AgCd2GaTe4 (Pmn21)

This crystal was derived from AgCd2GaS4 (Pmn21) by replacing S by Te.

r2SCAN: meta-GGA DFT, gave the structure
HSE06: hybrid DFT, relaxed for itself
PBEsol: plane-wave DFT, relaxed for itself

Computing times, on virtual CPUs of a shared AMD EPYC server
Method | k-points | One run
r2SCAN | 3×3×4 | 1.7 min on 2 CPUs
PBEsol | 3×3×4 | 91 s on 1 CPU
r2SCAN+D4 | 3×3×4 | 50 s on 2 CPUs
HSE06 | 2×2×2 | 69 s on 2 CPUs
HISS | 2×2×2 | 72 s on 2 CPUs
One run is the wall time to compute the 16-atom cell from scratch, at fixed geometry with those k-points, plus any analysis of its bands, orbitals and charges, which differs between methods. Semilocal runs correct the energies, forces and stresses of HSE06 and HISS for a coarse k-mesh, and a single run's time leaves them out.

Spin-orbit coupling is left out of the properties listed below, though the crystal holds Te. The HSE06 k-mesh is coarse, which can put its gap about 0.05 eV off.

The crystal is orthorhombic (Pmn21). Its primitive cell in POSCAR format:
AgCd2GaTe4
1.0
9.086 0 0
0 7.7999 0
0 0 7.4455
Te Ga Ag Cd
8 2 2 4
Direct
0 0.8577 0.3781
0.5 0.1423 0.8781
0 0.1731 0.8555
0.5 0.8269 0.3555
0.2422 0.3252 0.3866
0.2578 0.6748 0.8866
0.7578 0.3252 0.3866
0.7422 0.6748 0.8866
0 0.1749 0.5011
0.5 0.8251 0.0011
0 0.8434 0.0021
0.5 0.1566 0.5021
0.247 0.6717 0.5049
0.253 0.3283 0.0049
0.753 0.6717 0.5049
0.747 0.3283 0.0049

Property | r2SCAN | HSE06 | PBEsol
Band gap (eV) | 1.01 | 1.42 | 0.52
Formation energy (eV/atom) | −0.446 | −0.496 | −0.294
Volume per atom (Å³) | 32.98 | 33.13 | 31.95
Bulk modulus (GPa) | n/a | n/a | 44
Harmonic-mean electron mass (m_e) | 0.090 | 0.102 | 0.052
Harmonic-mean hole mass (m_e) | 0.24 | 0.27 | 0.15

In r2SCAN the gap is direct; the valence edge is mainly Te p. The hybrid HISS in a DFT program disagrees on the band gap, giving 1.84 eV.

At 0 K, r2SCAN finds no imaginary vibration at the zone centre.